Crystal record: Mg4YMn (Cmcm)

The starting structure is that of PrNiAl4 (Cmcm), with Ni replaced by Mn, Al replaced by Mg, and Pr replaced by Y.

Method
VASP relaxed the atoms and the lattice in PBE, with PBE PAW potentials (Mg, Mn_pv, Y_sv), a 520 eV cutoff, Gaussian smearing of 0.1 eV and 8×3×8 k-points along the computed cell's own vectors. The spins are collinear and spin–orbit coupling is left out, so no moment has an orbital part. An atom's moment is the part within a sphere round it, so the atoms' moments needn't add up to the cell's. In a test, such moments on V to Ni lay typically 0.2 to 0.4 μB from measured ordered moments. In a test, a search of spin orders like the one below ended with antiparallel spins for three in four known antiferromagnets, and with parallel ones for seven in eight ferromagnets.

Computing times, on virtual CPUs of a shared Intel Xeon server
Method | k-points | Work | Runs | Total CPU time
PBE (VASP) | 8×3×8 | 1 cell of 12 atoms, relaxed | 8 | 4.7 h
A total includes any relaxation, mostly from another method's geometry, and further runs for band edges, spin states, other properties or references, whose cells and meshes can differ.

The atoms moved far, or the cell changed much in shape, as it relaxed. So its bonds may not be those of the starting structure. The PBE formation energy is against the pure elements, each relaxed by the same method, and has no fitted corrections. In a test on known compounds, such values lay typically 0.05 eV per atom from measured enthalpies, and over 0.18 in one case of ten.

Structure
The crystal is orthorhombic (Cmcm). Its 12-atom cell in JSON:
{"lattice_angstrom": [[3.4267, 0.0, 0.0], [0.0, 0.0, 9.1236], [1.7134, -8.8241, 0.0]], "species": ["Mg", "Mg", "Mg", "Mg", "Mg", "Mg", "Mg", "Mg", "Mn", "Mn", "Y", "Y"], "fractional": [[0.5, 0.0, 0.0], [0.5, 0.5, 0.0], [0.9225, 0.75, 0.155], [0.0775, 0.25, 0.845], [0.3206, 0.9623, 0.3588], [0.6794, 0.0377, 0.6412], [0.3206, 0.5377, 0.3588], [0.6794, 0.4623, 0.6412], [0.7525, 0.75, 0.4949], [0.2475, 0.25, 0.5051], [0.1159, 0.75, 0.7683], [0.8841, 0.25, 0.2317]]}

Spin moments in μB, in the same order of atoms:
PBE: 0.00 0.00 0.00 0.00 −0.01 −0.01 −0.01 −0.01 3.50 3.50 −0.23 −0.23

Results
Net spin moment of the 12-atom cell: PBE gives 6.52 μB
Formation energy: PBE gives 0.075 eV/atom
Volume: PBE gives 22.99 Å³ per atom

In PBE the state given has parallel spins, and no gap or one of under 0.1 eV. Its spins started with sizes of 4 μB on Mn. The crystal was first relaxed from a start with parallel spins, and two other patterns of signs were then tried at that geometry. The first state is the one given. The nearest other had antiparallel spins that cancel, and lay 9 meV per atom of Mn above it. So small a difference leaves the true order open. The relaxation kept the symmetry of the atoms and their starting spins. Any distortions of under 0.02 Å were then averaged out.

As the formation energy is positive, the crystal is unstable against its elements in this method.